Relaxed structures: SnGeO4

In SnGeO4, every Sn atom was replaced by Ti, Hf or Pb. Each began in the structure of SnGeO4, and the atoms and the lattice relaxed within its symmetry.

SnGeO4 (P-421m), relaxed in r2SCAN (our DFT code):
{"group": "P-42_1m", "cell": {"a": 4.584, "c": 6.084}, "sites": [["Ge", "2c", 0, 0.5, 0.3819], ["O", "4e", 0.1865, 0.6865, 0.1419], ["O", "4e", 0.2006, 0.7006, 0.6091], ["Sn", "2c", 0, 0.5, 0.8687]]}

SnGeO4 (P-421m), relaxed in BLYP (VASP):
{"group": "P-42_1m", "cell": {"a": 4.715, "c": 6.222}, "sites": [["Ge", "2c", 0, 0.5, 0.3814], ["O", "4e", 0.1859, 0.6859, 0.141], ["O", "4e", 0.1986, 0.6986, 0.6098], ["Sn", "2c", 0, 0.5, 0.8689]]}

SnGeO4 (P-421m), relaxed in r2SCAN+rVV10 (our DFT code):
{"group": "P-42_1m", "cell": {"a": 4.571, "c": 6.083}, "sites": [["Ge", "2c", 0, 0.5, 0.3819], ["O", "4e", 0.1866, 0.6866, 0.1419], ["O", "4e", 0.201, 0.701, 0.6092], ["Sn", "2c", 0, 0.5, 0.8687]]}

SnGeO4 (P-421m), relaxed in HISS (our DFT code):
{"group": "P-42_1m", "cell": {"a": 4.546, "c": 6.026}, "sites": [["Ge", "2c", 0, 0.5, 0.3818], ["O", "4e", 0.1866, 0.6866, 0.1416], ["O", "4e", 0.2006, 0.7006, 0.6092], ["Sn", "2c", 0, 0.5, 0.8686]]}

TiGeO4 (P-421m), relaxed in BLYP (VASP):
{"group": "P-42_1m", "cell": {"a": 4.599, "c": 5.984}, "sites": [["Ge", "2c", 0, 0.5, 0.3776], ["O", "4e", 0.1914, 0.6914, 0.1312], ["O", "4e", 0.1966, 0.6966, 0.622], ["Ti", "2c", 0, 0.5, 0.8744]]}

TiGeO4 (P-421m), relaxed in r2SCAN+rVV10 (our DFT code):
{"group": "P-42_1m", "cell": {"a": 4.48, "c": 5.866}, "sites": [["Ge", "2c", 0, 0.5, 0.3791], ["O", "4e", 0.1919, 0.6919, 0.1339], ["O", "4e", 0.1987, 0.6987, 0.6201], ["Ti", "2c", 0, 0.5, 0.8743]]}

TiGeO4 (P-421m), relaxed in HISS (our DFT code):
{"group": "P-42_1m", "cell": {"a": 4.453, "c": 5.826}, "sites": [["Ge", "2c", 0, 0.5, 0.3788], ["O", "4e", 0.1917, 0.6917, 0.1338], ["O", "4e", 0.1981, 0.6981, 0.6194], ["Ti", "2c", 0, 0.5, 0.8733]]}

HfGeO4 (P-421m), relaxed in BLYP (VASP):
{"group": "P-42_1m", "cell": {"a": 4.718, "c": 6.238}, "sites": [["Ge", "2c", 0, 0.5, 0.3811], ["Hf", "2c", 0, 0.5, 0.8678], ["O", "4e", 0.1869, 0.6869, 0.143], ["O", "4e", 0.2012, 0.7012, 0.613]]}

HfGeO4 (P-421m), relaxed in r2SCAN+rVV10 (our DFT code):
{"group": "P-42_1m", "cell": {"a": 4.606, "c": 6.131}, "sites": [["Ge", "2c", 0, 0.5, 0.384], ["Hf", "2c", 0, 0.5, 0.8683], ["O", "4e", 0.186, 0.686, 0.1473], ["O", "4e", 0.2033, 0.7033, 0.6102]]}

HfGeO4 (P-421m), relaxed in HISS (our DFT code):
{"group": "P-42_1m", "cell": {"a": 4.592, "c": 6.109}, "sites": [["Ge", "2c", 0, 0.5, 0.3841], ["Hf", "2c", 0, 0.5, 0.8671], ["O", "4e", 0.1851, 0.6851, 0.1481], ["O", "4e", 0.203, 0.703, 0.6082]]}

PbGeO4 (P-421m), relaxed in PBEsol (our DFT code):
{"group": "P-42_1m", "cell": {"a": 4.699, "c": 6.327}, "sites": [["Ge", "2c", 0, 0.5, 0.3866], ["O", "4e", 0.1805, 0.6805, 0.1526], ["O", "4e", 0.2031, 0.7031, 0.5996], ["Pb", "2c", 0, 0.5, 0.8659]]}

PbGeO4 (P-421m), relaxed in BLYP (VASP):
{"group": "P-42_1m", "cell": {"a": 4.847, "c": 6.452}, "sites": [["Ge", "2c", 0, 0.5, 0.3859], ["O", "4e", 0.1798, 0.6798, 0.1531], ["O", "4e", 0.2007, 0.7007, 0.599], ["Pb", "2c", 0, 0.5, 0.8662]]}

PbGeO4 (P-421m), relaxed in r2SCAN+rVV10 (our DFT code):
{"group": "P-42_1m", "cell": {"a": 4.662, "c": 6.306}, "sites": [["Ge", "2c", 0, 0.5, 0.3869], ["O", "4e", 0.1809, 0.6809, 0.1528], ["O", "4e", 0.204, 0.704, 0.5995], ["Pb", "2c", 0, 0.5, 0.8657]]}

PbGeO4 (P-421m), relaxed in HISS (our DFT code):
{"group": "P-42_1m", "cell": {"a": 4.63, "c": 6.215}, "sites": [["Ge", "2c", 0, 0.5, 0.3859], ["O", "4e", 0.1818, 0.6818, 0.151], ["O", "4e", 0.203, 0.703, 0.6008], ["Pb", "2c", 0, 0.5, 0.8658]]}

PbGeO4 (P-421m), held on the lattice of SnGeO4, relaxed in r2SCAN (our DFT code):
{"group": "P-42_1m", "cell": {"a": 4.584, "c": 6.084}, "sites": [["Ge", "2c", 0, 0.5, 0.3868], ["O", "4e", 0.1825, 0.6825, 0.1529], ["O", "4e", 0.2066, 0.7066, 0.5997], ["Pb", "2c", 0, 0.5, 0.8665]]}

PbGeO4 (P-421m), held on the lattice of SnGeO4, relaxed in PBEsol (our DFT code):
{"group": "P-42_1m", "cell": {"a": 4.598, "c": 6.109}, "sites": [["Ge", "2c", 0, 0.5, 0.3867], ["O", "4e", 0.1823, 0.6823, 0.1525], ["O", "4e", 0.2063, 0.7063, 0.6], ["Pb", "2c", 0, 0.5, 0.8666]]}

PbGeO4 (P-421m), held on the lattice of SnGeO4, relaxed in BLYP (VASP):
{"group": "P-42_1m", "cell": {"a": 4.716, "c": 6.221}, "sites": [["Ge", "2c", 0, 0.5, 0.386], ["O", "4e", 0.182, 0.682, 0.1527], ["O", "4e", 0.205, 0.705, 0.5997], ["Pb", "2c", 0, 0.5, 0.8667]]}

PbGeO4 (P-421m), held on the lattice of SnGeO4, relaxed in r2SCAN+rVV10 (our DFT code):
{"group": "P-42_1m", "cell": {"a": 4.571, "c": 6.083}, "sites": [["Ge", "2c", 0, 0.5, 0.3869], ["O", "4e", 0.1826, 0.6826, 0.1528], ["O", "4e", 0.2069, 0.7069, 0.5998], ["Pb", "2c", 0, 0.5, 0.8665]]}

PbGeO4 (P-421m), held on the lattice of SnGeO4, relaxed in HISS (our DFT code):
{"group": "P-42_1m", "cell": {"a": 4.546, "c": 6.026}, "sites": [["Ge", "2c", 0, 0.5, 0.3859], ["O", "4e", 0.1832, 0.6832, 0.1512], ["O", "4e", 0.2061, 0.7061, 0.6008], ["Pb", "2c", 0, 0.5, 0.8663]]}
